Relaxed structures: MgYCu

In MgYCu, one Mg atom in 12 was replaced by Ag, Cd or Sn. All runs used one cell of 36 atoms, in which the atoms and the lattice relaxed.

MgYCu (C2/m), relaxed in r2SCAN:
{"group": "C2/m", "cell": {"a": 10.372, "b": 3.943, "c": 7.561, "beta": 122.51}, "sites": [["Cu", "4i", 0.1337, 0.5, 0.6637], ["Mg", "4i", 0.1791, 0.5, 0.0765], ["Y", "4i", 0.075, 0, 0.3373]]}

MgYCu (C2/m), relaxed in PBEsol:
{"group": "C2/m", "cell": {"a": 10.271, "b": 3.892, "c": 7.512, "beta": 122.51}, "sites": [["Cu", "4i", 0.1339, 0.5, 0.664], ["Mg", "4i", 0.1772, 0.5, 0.0755], ["Y", "4i", 0.0758, 0, 0.3394]]}

MgYCu (C2/m), relaxed in HSE06:
{"group": "C2/m", "cell": {"a": 10.454, "b": 3.89, "c": 7.733, "beta": 122.35}, "sites": [["Cu", "4i", 0.1356, 0.5, 0.6655], ["Mg", "4i", 0.1757, 0.5, 0.0738], ["Y", "4i", 0.0743, 0, 0.3374]]}

Ag substituting for Mg in MgYCu (C2/m), 1 in 12, relaxed in r2SCAN:
36
Lattice="-1.1231 5.9435 -6.3301 -1.1231 -5.9435 -6.3301 -10.2925 0 -0.0619" pbc="T T T"
Mg -5.861 0 -12.183
Cu -10.115 0 -10.584
Y -2.818 0 -10.572
Cu -8.704 -3.943 -8.492
Y -5.684 -3.944 -8.467
Cu -3.532 -1.977 -8.481
Y -10.884 -1.924 -8.472
Cu -8.679 0 -8.509
Y -5.645 0 -8.487
Y -10.884 1.924 -8.472
Cu -3.532 1.977 -8.481
Cu -8.704 3.943 -8.492
Y -5.684 3.944 -8.467
Mg -7.807 -1.956 -6.855
Mg -7.807 1.956 -6.855
Mg -2.679 -3.985 -6.832
Ag -2.591 0 -6.813
Mg -2.679 3.985 -6.832
Mg -9.867 -3.957 -5.9
Mg -4.674 -1.907 -5.894
Mg -9.892 0 -5.889
Mg -4.674 1.907 -5.894
Mg -9.867 3.957 -5.9
Y -1.72 -1.955 -4.253
Y -1.72 1.955 -4.253
Y -6.846 -3.945 -4.237
Cu -3.841 -3.949 -4.236
Cu -9.016 -1.988 -4.236
Y -6.862 0 -4.214
Cu -3.88 0 -4.186
Cu -9.016 1.988 -4.236
Y -6.846 3.945 -4.237
Cu -3.841 3.949 -4.236
Y -9.726 0 -2.18
Cu -2.427 0 -2.145
Mg -6.689 0 -0.527

Ag substituting for Mg in MgYCu (C2/m), 1 in 12, relaxed in PBEsol:
36
Lattice="-1.1034 5.8549 -6.2927 -1.1034 -5.8549 -6.2927 -10.2063 0 -0.0449" pbc="T T T"
Mg -5.806 0 -12.111
Y -7.886 -1.972 -10.486
Cu -10.015 0 -10.511
Y -2.78 0 -10.488
Y -7.886 1.972 -10.486
Cu -8.588 0 -8.45
Cu -8.614 -3.883 -8.428
Y -5.619 -3.883 -8.422
Y -10.774 -1.894 -8.424
Cu -3.484 -1.939 -8.426
Y -5.591 0 -8.45
Y -10.774 1.894 -8.424
Cu -3.484 1.939 -8.426
Cu -8.614 3.883 -8.428
Y -5.619 3.883 -8.422
Mg -2.626 -3.92 -6.783
Mg -7.715 -1.925 -6.794
Ag -2.544 0 -6.756
Mg -7.715 1.925 -6.794
Mg -2.626 3.92 -6.783
Mg -9.793 -3.9 -5.858
Mg -4.636 -1.87 -5.862
Mg -9.831 0 -5.851
Mg -4.636 1.87 -5.862
Mg -9.793 3.9 -5.858
Cu -3.806 -3.887 -4.205
Cu -8.939 -1.958 -4.199
Y -1.702 -1.927 -4.211
Y -6.8 0 -4.162
Cu -3.841 0 -4.154
Y -1.702 1.927 -4.211
Cu -8.939 1.958 -4.199
Cu -3.806 3.887 -4.205
Y -9.641 0 -2.166
Cu -2.399 0 -2.126
Mg -6.617 0 -0.509

Ag substituting for Mg in MgYCu (C2/m), 1 in 12, relaxed in HSE06:
36
Lattice="-1.1252 5.8712 -6.4794 -1.1252 -5.8712 -6.4794 -10.3731 0 -0.0525" pbc="T T T"
Mg -5.914 0 -12.482
Cu -10.194 0 -10.834
Y -2.839 0 -10.831
Cu -8.754 -3.892 -8.671
Y -5.711 -3.894 -8.655
Y -10.952 -1.906 -8.667
Cu -3.541 -1.948 -8.672
Cu -8.729 0 -8.694
Y -5.681 0 -8.694
Y -10.952 1.906 -8.667
Cu -3.541 1.948 -8.672
Cu -8.754 3.892 -8.671
Y -5.711 3.894 -8.655
Mg -2.672 -3.931 -6.973
Mg -7.834 -1.927 -6.992
Mg -7.834 1.927 -6.992
Mg -2.672 3.931 -6.973
Ag -2.573 0 -6.95
Mg -9.959 -3.908 -6.048
Mg -4.723 -1.871 -6.047
Mg -9.987 0 -6.037
Mg -4.723 1.871 -6.047
Mg -9.959 3.908 -6.048
Y -1.739 -1.929 -4.352
Y -1.739 1.929 -4.352
Y -6.902 -3.894 -4.334
Cu -3.878 -3.896 -4.345
Cu -9.092 -1.962 -4.337
Y -6.918 0 -4.304
Cu -3.92 0 -4.276
Cu -9.092 1.962 -4.337
Y -6.902 3.894 -4.334
Cu -3.878 3.896 -4.345
Y -9.796 0 -2.219
Cu -2.435 0 -2.179
Mg -6.72 0 -0.516

Cd substituting for Mg in MgYCu (C2/m), 1 in 12, relaxed in r2SCAN:
36
Lattice="-1.1052 5.942 -6.345 -1.1052 -5.942 -6.345 -10.3319 0 -0.0266" pbc="T T T"
Mg -5.839 0 -12.199
Y -7.963 -1.986 -10.563
Cu -4.948 -1.979 -10.559
Cu -10.116 0 -10.571
Y -7.963 1.986 -10.563
Cu -4.948 1.979 -10.559
Y -2.791 0 -10.547
Y -10.861 -1.966 -8.488
Cu -3.518 -2.002 -8.48
Cu -8.681 0 -8.494
Y -5.652 0 -8.473
Y -10.861 1.966 -8.488
Cu -3.518 2.002 -8.48
Mg -7.814 -1.984 -6.853
Mg -7.814 1.984 -6.853
Mg -2.652 -3.996 -6.835
Cd -2.587 0 -6.825
Mg -2.652 3.996 -6.835
Mg -9.895 -3.971 -5.881
Mg -4.705 -1.967 -5.878
Mg -9.899 0 -5.884
Mg -4.705 1.967 -5.878
Mg -9.895 3.971 -5.881
Cu -9.033 -1.988 -4.236
Y -1.71 -1.97 -4.241
Y -6.881 0 -4.226
Cu -3.879 0 -4.218
Cu -9.033 1.988 -4.236
Y -1.71 1.97 -4.241
Cu -7.597 -1.98 -2.153
Y -9.751 0 -2.173
Cu -2.428 0 -2.156
Cu -7.597 1.98 -2.153
Y -4.576 -1.976 -2.147
Y -4.576 1.976 -2.147
Mg -6.712 0 -0.501

Cd substituting for Mg in MgYCu (C2/m), 1 in 12, relaxed in PBEsol:
36
Lattice="-1.0881 5.8586 -6.3057 -1.0881 -5.8586 -6.3057 -10.2362 0 -0.0152" pbc="T T T"
Mg -5.787 0 -12.127
Y -7.878 -1.959 -10.477
Cu -4.894 -1.951 -10.491
Cu -10.013 0 -10.498
Y -2.756 0 -10.461
Y -7.878 1.959 -10.477
Cu -4.894 1.951 -10.491
Cu -3.473 -1.971 -8.423
Y -10.749 -1.938 -8.437
Cu -8.589 0 -8.432
Y -5.591 0 -8.43
Y -10.749 1.938 -8.437
Cu -3.473 1.971 -8.423
Mg -2.603 -3.937 -6.785
Mg -7.718 -1.957 -6.796
Cd -2.545 0 -6.773
Mg -7.718 1.957 -6.796
Mg -2.603 3.937 -6.785
Mg -9.813 -3.917 -5.842
Mg -4.668 -1.937 -5.845
Mg -9.822 0 -5.845
Mg -4.668 1.937 -5.845
Mg -9.813 3.917 -5.842
Cu -8.947 -1.962 -4.202
Y -1.691 -1.944 -4.203
Y -6.816 0 -4.18
Cu -3.836 0 -4.192
Y -1.691 1.944 -4.203
Cu -8.947 1.962 -4.202
Y -9.659 0 -2.165
Cu -7.522 -1.952 -2.131
Y -4.53 -1.947 -2.144
Cu -2.4 0 -2.139
Y -4.53 1.947 -2.144
Cu -7.522 1.952 -2.131
Mg -6.633 0 -0.486

Cd substituting for Mg in MgYCu (C2/m), 1 in 12, relaxed in HSE06:
36
Lattice="-1.0952 5.8431 -6.513 -1.0952 -5.8431 -6.513 -10.4262 0 0.0054" pbc="T T T"
Mg -5.877 0 -12.534
Y -8.01 -1.953 -10.821
Cu -4.974 -1.944 -10.838
Cu -10.186 0 -10.836
Y -2.793 0 -10.825
Cu -4.974 1.944 -10.838
Y -8.01 1.953 -10.821
Cu -3.511 -1.968 -8.691
Y -10.921 -1.936 -8.687
Cu -8.724 0 -8.684
Y -5.669 0 -8.689
Y -10.921 1.936 -8.687
Cu -3.511 1.968 -8.691
Mg -2.627 -3.925 -6.993
Mg -7.837 -1.951 -6.997
Cd -2.567 0 -6.979
Mg -7.837 1.951 -6.997
Mg -2.627 3.925 -6.993
Mg -9.99 -3.906 -6.028
Mg -4.755 -1.931 -6.037
Mg -9.996 0 -6.027
Mg -4.755 1.931 -6.037
Mg -9.99 3.906 -6.028
Cu -9.115 -1.958 -4.331
Y -1.724 -1.939 -4.347
Y -6.944 0 -4.317
Cu -3.912 0 -4.325
Y -1.724 1.939 -4.347
Cu -9.115 1.958 -4.331
Cu -7.647 -1.945 -2.176
Y -4.603 -1.942 -2.194
Y -9.827 0 -2.206
Cu -2.43 0 -2.193
Cu -7.647 1.945 -2.176
Y -4.603 1.942 -2.194
Mg -6.745 0 -0.475

Sn substituting for Mg in MgYCu (C2/m), 1 in 12, relaxed in r2SCAN:
36
Lattice="-1.0833 5.9874 -6.2913 -1.0833 -5.9874 -6.2913 -10.344 0 0.0116" pbc="T T T"
Mg -5.818 0 -12.053
Y -7.941 -1.983 -10.424
Cu -4.904 -1.96 -10.409
Cu -10.078 0 -10.404
Y -7.941 1.983 -10.424
Cu -4.904 1.96 -10.409
Y -2.734 0 -10.343
Y -10.825 -2.031 -8.355
Y -10.825 2.031 -8.355
Cu -3.487 -2.072 -8.341
Cu -8.644 0 -8.35
Y -5.64 0 -8.319
Cu -3.487 2.072 -8.341
Mg -2.623 -4.126 -6.767
Mg -7.807 -2.069 -6.786
Sn -2.556 0 -6.789
Mg -7.807 2.069 -6.786
Mg -2.623 4.126 -6.767
Mg -9.898 -4.066 -5.787
Mg -4.702 -2.081 -5.806
Mg -9.86 0 -5.814
Mg -4.702 2.081 -5.806
Mg -9.898 4.066 -5.787
Cu -3.872 0 -4.286
Cu -9.046 -2.026 -4.208
Y -1.699 -2.02 -4.234
Y -6.899 0 -4.23
Cu -9.046 2.026 -4.208
Y -1.699 2.02 -4.234
Y -4.574 -1.938 -2.16
Y -9.755 0 -2.175
Cu -2.418 0 -2.207
Y -4.574 1.938 -2.16
Cu -7.598 -1.956 -2.14
Cu -7.598 1.956 -2.14
Mg -6.707 0 -0.477

Sn substituting for Mg in MgYCu (C2/m), 1 in 12, relaxed in PBEsol:
36
Lattice="-1.0716 5.9046 -6.2551 -1.0716 -5.9046 -6.2551 -10.2465 0 0.014" pbc="T T T"
Mg -5.773 0 -11.996
Cu -4.861 -1.93 -10.35
Cu -4.861 1.93 -10.35
Y -7.862 -1.956 -10.347
Cu -9.982 0 -10.345
Y -2.706 0 -10.265
Y -7.862 1.956 -10.347
Y -10.716 -1.999 -8.316
Cu -3.449 -2.043 -8.293
Cu -8.556 0 -8.299
Y -5.581 0 -8.281
Y -10.716 1.999 -8.316
Cu -3.449 2.043 -8.293
Mg -2.58 -4.058 -6.722
Mg -7.717 -2.041 -6.739
Sn -2.519 0 -6.746
Mg -7.717 2.041 -6.739
Mg -2.58 4.058 -6.722
Mg -9.817 -4.009 -5.76
Mg -4.673 -2.05 -5.776
Mg -9.781 0 -5.781
Mg -4.673 2.05 -5.776
Mg -9.817 4.009 -5.76
Cu -3.832 0 -4.259
Cu -8.961 -2.002 -4.18
Y -1.684 -1.994 -4.198
Y -6.837 0 -4.193
Cu -8.961 2.002 -4.18
Y -1.684 1.994 -4.198
Y -4.532 -1.91 -2.162
Y -9.669 0 -2.179
Cu -2.393 0 -2.189
Y -4.532 1.91 -2.162
Cu -7.524 -1.925 -2.124
Cu -7.524 1.925 -2.124
Mg -6.629 0 -0.465

Sn substituting for Mg in MgYCu (C2/m), 1 in 12, relaxed in HSE06:
36
Lattice="-1.0842 5.9275 -6.422 -1.0842 -5.9275 -6.422 -10.4151 0 0.0227" pbc="T T T"
Mg -5.868 0 -12.321
Y -7.989 -1.962 -10.634
Cu -4.934 -1.928 -10.632
Cu -10.151 0 -10.616
Y -2.741 0 -10.552
Cu -4.934 1.928 -10.632
Y -7.989 1.962 -10.634
Cu -3.495 -2.062 -8.495
Y -10.883 -2.011 -8.512
Cu -8.693 0 -8.501
Y -5.662 0 -8.482
Y -10.883 2.011 -8.512
Cu -3.495 2.062 -8.495
Mg -2.612 -4.095 -6.889
Mg -7.832 -2.055 -6.911
Sn -2.55 0 -6.914
Mg -7.832 2.055 -6.911
Mg -2.612 4.095 -6.889
Mg -9.978 -4.033 -5.916
Mg -4.747 -2.069 -5.933
Mg -9.942 0 -5.93
Mg -4.747 2.069 -5.933
Mg -9.978 4.033 -5.916
Cu -3.897 0 -4.379
Cu -9.113 -2.015 -4.299
Y -1.716 -2.004 -4.328
Y -6.953 0 -4.317
Cu -9.113 2.015 -4.299
Y -1.716 2.004 -4.328
Cu -7.638 -1.931 -2.17
Y -4.601 -1.916 -2.205
Y -9.822 0 -2.219
Cu -2.422 0 -2.24
Cu -7.638 1.931 -2.17
Y -4.601 1.916 -2.205
Mg -6.73 0 -0.467
